Relaxed structures: ZrGeO4

In ZrGeO4, a fraction x of the Ge atoms was replaced by Hf. Every composition used one cell of 12 atoms with 2 of these sites, and the atoms and the lattice relaxed.

Zr2HfGeO8 (I-4), relaxed in PBEsol (VASP):
{"group": "I-4", "cell": {"a": 4.988, "c": 10.41}, "sites": [["Ge", "2a", 0, 0, 0], ["Hf", "2d", 0, 0.5, 0.75], ["O", "8g", 0.1968, 0.1996, 0.659], ["O", "8g", 0.2134, 0.216, 0.9093], ["Zr", "2b", 0, 0, 0.5], ["Zr", "2c", 0, 0.5, 0.25]]}
